Relaxed structures: Hf4Ti3IrSi8

One point defect at a time was put into Hf4Ti3IrSi8: Si vacancy (site 6 of 8); Hf-on-Ti antisite (site 1 of 3). The perfect cell has 32 atoms. Its lattice was held, and the atoms relaxed.

Hf4Ti3IrSi8 (Pm), relaxed in PBEsol:
{"group": "Pm", "cell": {"a": 6.506, "b": 3.75, "c": 10.125, "beta": 91.07}, "sites": [["Hf", "1a", 0.3174, 0, 0.3146], ["Hf", "1a", 0.8267, 0, 0.9307], ["Hf", "1b", 0.1721, 0.5, 0.0657], ["Hf", "1b", 0.1805, 0.5, 0.5604], ["Ir", "1b", 0.6755, 0.5, 0.1861], ["Si", "1a", 0.473, 0, 0.5769], ["Si", "1a", 0.4733, 0, 0.0753], ["Si", "1a", 0.9263, 0, 0.1846], ["Si", "1a", 0.9523, 0, 0.6749], ["Si", "1b", 0.0244, 0.5, 0.3211], ["Si", "1b", 0.0537, 0.5, 0.8162], ["Si", "1b", 0.5375, 0.5, 0.9241], ["Si", "1b", 0.5569, 0.5, 0.4279], ["Ti", "1a", 0.3277, 0, 0.8187], ["Ti", "1a", 0.822, 0, 0.4358], ["Ti", "1b", 0.6806, 0.5, 0.6871]]}

A neutral Si vacancy (site 6 of 8) in Hf4Ti3IrSi8 (Pm), 32-atom cell, relaxed in r2SCAN:
31
Lattice="0 -7.5132 0 6.5618 -3.7566 -0.059 -0.0899 3.7566 10.1668" pbc="T T T"
Hf 1.13 -7.497 0.693
Si 3.047 -5.635 0.713
Hf 1.13 -3.773 0.693
Si 3.014 -1.878 0.726
Si 6.188 -9.391 1.817
Ti 4.388 -7.526 1.816
Si 6.192 -5.635 1.799
Ti 4.388 -3.743 1.816
Ti 2.071 -5.635 3.122
Ti 2.08 -1.878 3.141
Si 0.285 -3.752 3.294
Si 0.285 -0.004 3.294
Si 3.395 -7.478 4.338
Si 3.395 -3.792 4.338
Hf 5.318 -5.635 4.403
Hf 5.356 -1.878 4.417
Ti 1.128 -3.69 5.712
Ti 1.128 -0.067 5.712
Si 2.888 -1.878 5.77
Si 6.281 -5.635 6.799
Si 6.442 -1.878 6.825
Hf 4.439 -7.519 6.908
Hf 4.439 -3.751 6.908
Si 0.406 -3.73 8.264
Ir 2.09 -1.878 8.258
Si 0.406 -0.026 8.264
Ir 1.953 1.878 8.531
Hf 5.338 -5.635 9.442
Si 3.367 -3.755 9.362
Hf 5.361 -1.878 9.4
Si 3.367 -0.002 9.362

A neutral Si vacancy (site 6 of 8) in Hf4Ti3IrSi8 (Pm), 32-atom cell, relaxed in PBEsol:
31
Lattice="0 -7.5003 0 6.5058 -3.7502 -0.0616 -0.0935 3.7502 10.1249" pbc="T T T"
Hf 1.117 -7.486 0.692
Si 3.024 -5.625 0.732
Hf 1.117 -3.765 0.692
Si 2.992 -1.875 0.731
Si 6.133 -9.375 1.802
Ti 4.35 -7.515 1.811
Si 6.136 -5.625 1.786
Ti 4.35 -3.736 1.811
Ti 2.05 -5.625 3.112
Ti 2.061 -1.875 3.128
Si 0.291 -3.746 3.295
Si 0.291 -0.005 3.295
Si 3.365 -7.461 4.303
Si 3.365 -3.79 4.303
Hf 5.274 -5.625 4.376
Hf 5.301 -1.875 4.386
Ti 1.133 -3.715 5.705
Si 2.86 -1.875 5.747
Ti 1.133 -0.035 5.705
Si 6.244 -5.625 6.757
Si 6.344 -1.875 6.79
Hf 4.374 -7.477 6.874
Hf 4.374 -3.774 6.874
Si 0.396 -3.727 8.236
Ir 2.077 -1.875 8.222
Si 0.396 -0.023 8.236
Ir 1.959 1.875 8.45
Si 3.335 -3.748 9.325
Si 3.335 -0.002 9.325
Hf 5.29 -5.625 9.393
Hf 5.304 -1.875 9.356

A neutral Hf-on-Ti antisite (site 1 of 3) in Hf4Ti3IrSi8 (Pm), 32-atom cell, relaxed in r2SCAN:
32
Lattice="0 -7.5132 0 6.5618 -3.7566 -0.059 -0.0899 3.7566 10.1668" pbc="T T T"
Hf 1.136 -7.513 0.682
Si 2.988 -5.606 0.683
Hf 1.113 -3.757 0.683
Si 2.988 -1.908 0.683
Si 6.233 -9.418 1.825
Hf 4.376 -7.513 1.824
Si 6.233 -5.609 1.825
Ti 4.391 -3.757 1.797
Ti 2.086 -5.635 3.16
Ti 2.086 -1.878 3.16
Si 0.306 -3.757 3.304
Si 0.295 0 3.308
Si 3.405 -7.513 4.339
Si 3.428 -3.757 4.286
Hf 5.346 -5.637 4.433
Hf 5.346 -1.876 4.433
Ti 1.121 -3.757 5.731
Ti 1.118 0 5.734
Si 2.857 -5.627 5.798
Si 2.857 -1.886 5.798
Si 6.34 -5.637 6.857
Hf 4.428 -3.757 6.924
Si 6.34 -1.877 6.857
Hf 4.427 0 6.931
Ir 2.037 -5.638 8.248
Ir 2.037 -1.875 8.248
Si 0.402 -3.757 8.279
Si 0.394 0 8.276
Si 3.362 -3.757 9.342
Si 3.374 0 9.353
Hf 5.35 -5.638 9.461
Hf 5.35 -1.875 9.461

A neutral Hf-on-Ti antisite (site 1 of 3) in Hf4Ti3IrSi8 (Pm), 32-atom cell, relaxed in PBEsol:
32
Lattice="0 -7.5003 0 6.5058 -3.7502 -0.0616 -0.0935 3.7502 10.1249" pbc="T T T"
Hf 1.124 -7.5 0.681
Si 2.963 -5.594 0.699
Hf 1.1 -3.75 0.682
Si 2.963 -1.906 0.699
Si 6.179 -9.403 1.809
Hf 4.341 -7.5 1.817
Si 6.179 -5.598 1.809
Ti 4.356 -3.75 1.79
Ti 2.063 -5.627 3.15
Ti 2.063 -1.873 3.15
Si 0.309 -3.75 3.3
Si 0.296 0 3.304
Si 3.372 -7.5 4.311
Si 3.397 -3.75 4.254
Hf 5.297 -5.628 4.404
Hf 5.297 -1.873 4.404
Ti 1.109 -3.75 5.712
Ti 1.106 0 5.715
Si 2.83 -5.617 5.772
Si 2.83 -1.883 5.772
Si 6.28 -5.627 6.816
Si 6.28 -1.873 6.816
Hf 4.383 -3.75 6.892
Hf 4.381 0 6.9
Ir 2.028 -5.629 8.207
Si 0.396 -3.75 8.25
Ir 2.028 -1.872 8.207
Si 0.387 0 8.247
Si 3.328 -3.75 9.302
Si 3.338 0 9.313
Hf 5.296 -5.628 9.413
Hf 5.296 -1.872 9.413
